Relaxed structures: ZnInAlS4

In ZnInAlS4, one In atom in 4 was replaced by Ga or Sn. All runs used one cell of 28 atoms, in which the atoms and the lattice relaxed.

Ga substituting for In in ZnInAlS4 (R3m), 1 in 4, relaxed in PBE (VASP):
{"group": "R3m", "cell": {"a": 7.849, "c": 32.448}, "sites": [["Al", "3a", 0, 0, 0.7108], ["Al", "9b", 0.1667, 0.3334, 0.0436], ["Ga", "3a", 0, 0, 0.4965], ["In", "9b", 0.1668, 0.3335, 0.8313], ["S", "3a", 0, 0, 0.2071], ["S", "3a", 0, 0, 0.3795], ["S", "3a", 0, 0, 0.6366], ["S", "3a", 0, 0, 0.7893], ["S", "9b", 0.0023, 0.5012, 0.6353], ["S", "9b", 0.0147, 0.5073, 0.206], ["S", "9b", 0.1674, 0.3348, 0.7167], ["S", "9b", 0.1739, 0.3477, 0.1229], ["Zn", "3a", 0, 0, 0.2793], ["Zn", "9b", 0.0021, 0.501, 0.2778]]}

Sn substituting for In in ZnInAlS4 (R3m), 1 in 4, spin-polarized, relaxed in PBE (VASP):
{"group": "R3m", "cell": {"a": 7.931, "c": 32.535}, "sites": [["Al", "3a", 0, 0, 0.7099], ["Al", "9b", 0.0005, 0.5002, 0.7112], ["In", "9b", 0.0014, 0.5007, 0.4977], ["S", "3a", 0, 0, 0.2069], ["S", "3a", 0, 0, 0.3827], ["S", "3a", 0, 0, 0.6347], ["S", "3a", 0, 0, 0.7883], ["S", "9b", 0.0016, 0.5008, 0.3802], ["S", "9b", 0.0103, 0.5052, 0.7878], ["S", "9b", 0.1674, 0.3348, 0.9693], ["S", "9b", 0.1703, 0.3406, 0.5409], ["Sn", "3a", 0, 0, 0.4972], ["Zn", "3a", 0, 0, 0.279], ["Zn", "9b", 0.1675, 0.3351, 0.6132]]}
